Relaxed structures: AgSbO3

In AgSbO3, every Sb atom was replaced by P, V, Nb or Ta. Each began in the structure of AgSbO3, and the atoms and the lattice relaxed within its symmetry.

AgSbO3 (Fd-3m), relaxed in PBE (our DFT code):
{"group": "Fd-3m", "origin": 2, "cell": {"a": 10.43}, "sites": [["Ag", "16d", 0, 0, 0.5], ["O", "48f", 0.0755, 0.375, 0.375], ["Sb", "16c", 0, 0, 0]]}

AgPO3 (Fd-3m), unstable to distortion according to a learned potential, relaxed in PBEsol (VASP):
{"group": "Fd-3m", "origin": 2, "cell": {"a": 9.179}, "sites": [["Ag", "16d", 0, 0, 0.5], ["O", "48f", 0.0658, 0.375, 0.375], ["P", "16c", 0, 0, 0]]}

AgVO3 (Fd-3m), unstable to distortion according to a learned potential, relaxed in PBE (our DFT code):
{"group": "Fd-3m", "origin": 2, "cell": {"a": 9.97}, "sites": [["Ag", "16d", 0, 0, 0.5], ["O", "48f", 0.0635, 0.375, 0.375], ["V", "16c", 0, 0, 0]]}

AgVO3 (Fd-3m), unstable to distortion according to a learned potential, relaxed in PBEsol (VASP):
{"group": "Fd-3m", "origin": 2, "cell": {"a": 9.852}, "sites": [["Ag", "16d", 0, 0, 0.5], ["O", "48f", 0.0655, 0.375, 0.375], ["V", "16c", 0, 0, 0]]}

AgNbO3 (Fd-3m), unstable to distortion according to a learned potential, relaxed in PBE (our DFT code):
{"group": "Fd-3m", "origin": 2, "cell": {"a": 10.517}, "sites": [["Ag", "16d", 0, 0, 0.5], ["Nb", "16c", 0, 0, 0], ["O", "48f", 0.0668, 0.375, 0.375]]}

AgNbO3 (Fd-3m), unstable to distortion according to a learned potential, relaxed in PBEsol (VASP):
{"group": "Fd-3m", "origin": 2, "cell": {"a": 10.451}, "sites": [["Ag", "16d", 0, 0, 0.5], ["Nb", "16c", 0, 0, 0], ["O", "48f", 0.0701, 0.375, 0.375]]}

AgTaO3 (Fd-3m), unstable to distortion according to a learned potential, relaxed in PBE (our DFT code):
{"group": "Fd-3m", "origin": 2, "cell": {"a": 10.528}, "sites": [["Ag", "16d", 0, 0, 0.5], ["O", "48f", 0.0667, 0.375, 0.375], ["Ta", "16c", 0, 0, 0]]}

AgTaO3 (Fd-3m), unstable to distortion according to a learned potential, relaxed in PBEsol (VASP):
{"group": "Fd-3m", "origin": 2, "cell": {"a": 10.403}, "sites": [["Ag", "16d", 0, 0, 0.5], ["O", "48f", 0.0687, 0.375, 0.375], ["Ta", "16c", 0, 0, 0]]}

AgVO3 (Fd-3m), held on the lattice of AgSbO3, relaxed in PBE (our DFT code):
{"group": "Fd-3m", "origin": 2, "cell": {"a": 10.43}, "sites": [["Ag", "16d", 0, 0, 0.5], ["O", "48f", 0.0575, 0.375, 0.375], ["V", "16c", 0, 0, 0]]}

AgVO3 (Fd-3m), held on the lattice of AgSbO3, relaxed in PBEsol (VASP):
{"group": "Fd-3m", "origin": 2, "cell": {"a": 10.292}, "sites": [["Ag", "16d", 0, 0, 0.5], ["O", "48f", 0.0589, 0.375, 0.375], ["V", "16c", 0, 0, 0]]}

AgVO3 (Fd-3m), held on the lattice of AgSbO3, relaxed in r2SCAN (our DFT code):
{"group": "Fd-3m", "origin": 2, "cell": {"a": 10.285}, "sites": [["Ag", "16d", 0, 0, 0.5], ["O", "48f", 0.059, 0.375, 0.375], ["V", "16c", 0, 0, 0]]}
